Relaxed structures: SiGeO4

Hydrostatic pressure was applied to SiGeO4. The atoms and the lattice relaxed at each pressure.

SiGeO4 (P1), relaxed in HSE06:
18
Lattice="1.6525 -1.1992 4.5804 0.6536 -5.9247 -4.5549 5.8924 1.2305 -4.5557" pbc="T T T"
O 5.635 -3.629 -6.108
Ge 6.514 -4.473 -4.884
Si 2.051 -4.204 -4.389
O 6.175 -0.911 -4.385
O 2.1 -5.734 -3.864
O 5.559 -4.416 -3.435
O 3.612 -0.53 -3.296
O 2.57 -3.194 -3.234
Ge 2.381 -1.567 -2.656
Si 5.769 -4.36 -1.833
O 5.55 -2.837 -1.338
O 4.663 -5.294 -1.111
O 2.62 -1.565 -0.942
O 6.067 -0.161 -0.923
O 2.183 -4.973 -0.172
Ge 6.182 -1.719 -0.186
Si 1.695 -1.381 0.375
O 2.461 -2.092 1.61

SiGeO4 (P1), at 2 GPa, relaxed in HSE06:
18
Lattice="1.6063 -1.1614 4.4473 0.6938 -5.8217 -4.4657 5.7786 1.1466 -4.4535" pbc="T T T"
O 5.573 -3.549 -6.143
Ge 6.413 -4.389 -4.892
Si 2.064 -4.155 -4.27
O 6.068 -1.043 -4.312
O 2.051 -5.671 -3.71
O 5.366 -4.356 -3.507
O 3.557 -0.469 -3.208
O 2.643 -3.163 -3.134
Ge 2.407 -1.561 -2.517
Si 5.627 -4.307 -1.916
O 5.361 -2.808 -1.382
O 4.602 -5.293 -1.15
O 5.993 -0.169 -1.014
O 2.684 -1.554 -0.811
O 2.177 -4.8 -0.179
Ge 6.055 -1.712 -0.246
Si 1.671 -1.408 0.445
O 2.397 -2.121 1.699

SiGeO4 (P1), at 2 GPa, relaxed in PBEsol:
18
Lattice="1.5867 -1.1443 4.3917 0.7297 -5.759 -4.4318 5.7425 1.0941 -4.4195" pbc="T T T"
O 5.577 -3.504 -6.188
Ge 6.399 -4.342 -4.907
O 6.038 -1.157 -4.284
Si 2.082 -4.122 -4.233
O 2.018 -5.635 -3.643
O 5.286 -4.329 -3.56
O 3.56 -0.407 -3.152
O 2.722 -3.147 -3.099
Ge 2.438 -1.55 -2.459
Si 5.582 -4.289 -1.963
O 5.268 -2.795 -1.405
O 4.586 -5.314 -1.19
O 5.996 -0.183 -1.084
O 2.736 -1.548 -0.744
Ge 6.018 -1.718 -0.269
O 2.191 -4.669 -0.189
Si 1.66 -1.431 0.477
O 2.372 -2.141 1.756

SiGeO4 (P1), at 2 GPa, relaxed in r2SCAN:
18
Lattice="1.5835 -1.1418 4.3817 0.7245 -5.757 -4.4232 5.7283 1.0947 -4.4077" pbc="T T T"
O 5.552 -3.506 -6.174
Ge 6.378 -4.339 -4.906
O 6.023 -1.132 -4.268
Si 2.076 -4.122 -4.224
O 2.029 -5.629 -3.639
O 5.28 -4.319 -3.556
O 3.548 -0.431 -3.151
O 2.694 -3.143 -3.092
Ge 2.431 -1.554 -2.444
Si 5.564 -4.28 -1.966
O 5.272 -2.792 -1.404
O 4.574 -5.292 -1.185
O 5.966 -0.182 -1.065
O 2.721 -1.55 -0.739
Ge 6.003 -1.715 -0.269
O 2.183 -4.689 -0.198
Si 1.66 -1.426 0.486
O 2.374 -2.135 1.751

SiGeO4 (P1), at 4 GPa, relaxed in HSE06:
18
Lattice="1.5778 -1.1377 4.3644 0.7261 -5.7306 -4.4056 5.703 1.0848 -4.3901" pbc="T T T"
O 5.53 -3.486 -6.158
Ge 6.354 -4.318 -4.895
O 5.997 -1.139 -4.252
Si 2.072 -4.104 -4.205
O 2.019 -5.606 -3.618
O 5.257 -4.305 -3.551
O 2.69 -3.129 -3.078
O 3.536 -0.429 -3.14
Ge 2.427 -1.547 -2.427
Si 5.539 -4.265 -1.966
O 5.244 -2.785 -1.4
O 4.558 -5.28 -1.182
O 5.944 -0.183 -1.063
O 2.716 -1.541 -0.726
Ge 5.98 -1.712 -0.271
O 2.18 -4.663 -0.196
Si 1.654 -1.424 0.492
O 2.367 -2.133 1.753

SiGeO4 (P1), at 4 GPa, relaxed in PBEsol:
18
Lattice="1.5604 -1.1233 4.3152 0.7634 -5.6637 -4.3739 5.6736 1.0344 -4.3624" pbc="T T T"
O 5.536 -3.439 -6.2
Ge 6.348 -4.269 -4.91
Si 2.09 -4.066 -4.179
O 5.974 -1.246 -4.219
O 1.992 -5.563 -3.561
O 5.192 -4.279 -3.601
O 2.762 -3.108 -3.053
O 3.55 -0.373 -3.084
Ge 2.46 -1.533 -2.373
Si 5.503 -4.246 -2.011
O 5.166 -2.773 -1.416
O 4.543 -5.295 -1.226
O 5.949 -0.2 -1.125
O 2.763 -1.534 -0.662
Ge 5.953 -1.719 -0.285
O 2.199 -4.536 -0.213
Si 1.646 -1.445 0.523
O 2.35 -2.15 1.805

SiGeO4 (P1), at 4 GPa, relaxed in r2SCAN:
18
Lattice="1.5609 -1.1238 4.3165 0.7533 -5.6729 -4.3731 5.6638 1.0418 -4.3577" pbc="T T T"
O 5.514 -3.449 -6.182
Ge 6.329 -4.276 -4.907
Si 2.082 -4.072 -4.175
O 5.963 -1.212 -4.213
O 2.004 -5.567 -3.566
O 5.195 -4.276 -3.589
O 2.729 -3.108 -3.051
O 3.535 -0.399 -3.092
Ge 2.449 -1.539 -2.371
Si 5.492 -4.242 -2.006
O 5.179 -2.773 -1.414
O 4.535 -5.276 -1.213
O 5.923 -0.198 -1.1
O 2.743 -1.536 -0.669
Ge 5.942 -1.717 -0.283
O 2.189 -4.571 -0.215
Si 1.646 -1.439 0.525
O 2.353 -2.144 1.793

SiGeO4 (P1), at 6 GPa, relaxed in HSE06:
18
Lattice="1.5568 -1.1209 4.3039 0.7526 -5.6514 -4.3591 5.6427 1.0356 -4.3437" pbc="T T T"
O 5.494 -3.432 -6.166
Ge 6.308 -4.258 -4.895
Si 2.077 -4.057 -4.161
O 5.942 -1.212 -4.2
O 1.994 -5.547 -3.551
O 5.178 -4.264 -3.582
O 3.524 -0.399 -3.084
O 2.722 -3.095 -3.041
Ge 2.443 -1.533 -2.359
Si 5.472 -4.23 -2.002
O 5.156 -2.767 -1.406
O 4.522 -5.266 -1.21
O 5.905 -0.198 -1.095
O 2.737 -1.529 -0.661
Ge 5.923 -1.713 -0.282
O 2.185 -4.552 -0.214
Si 1.641 -1.436 0.528
O 2.347 -2.14 1.792

SiGeO4 (P1), at 6 GPa, relaxed in PBEsol:
18
Lattice="1.5404 -1.11 4.2562 0.791 -5.5792 -4.323 5.6242 0.9907 -4.3195" pbc="T T T"
O 5.505 -3.381 -6.203
Ge 6.312 -4.202 -4.909
O 5.93 -1.312 -4.163
Si 2.096 -4.012 -4.139
O 5.125 -4.235 -3.63
O 1.973 -5.496 -3.498
O 2.79 -3.068 -3.019
O 3.552 -0.343 -3.024
Ge 2.481 -1.512 -2.305
Si 5.444 -4.209 -2.044
O 5.094 -2.754 -1.417
O 4.506 -5.274 -1.255
O 5.917 -0.217 -1.151
O 2.784 -1.517 -0.597
Ge 5.911 -1.721 -0.29
O 2.205 -4.426 -0.234
Si 1.637 -1.455 0.56
O 2.338 -2.155 1.843

SiGeO4 (P1), at 6 GPa, relaxed in r2SCAN:
18
Lattice="1.5436 -1.1106 4.2666 0.777 -5.5994 -4.3324 5.6126 0.9995 -4.3195" pbc="T T T"
O 5.483 -3.398 -6.186
Ge 6.291 -4.22 -4.906
O 5.916 -1.274 -4.166
Si 2.086 -4.027 -4.14
O 5.131 -4.242 -3.614
O 1.985 -5.51 -3.512
O 2.754 -3.075 -3.022
O 3.529 -0.374 -3.043
Ge 2.463 -1.524 -2.312
Si 5.437 -4.211 -2.035
O 5.108 -2.757 -1.418
O 4.503 -5.26 -1.238
O 5.888 -0.213 -1.124
O 2.76 -1.521 -0.614
Ge 5.897 -1.719 -0.289
O 2.195 -4.473 -0.232
Si 1.637 -1.448 0.556
O 2.339 -2.15 1.825
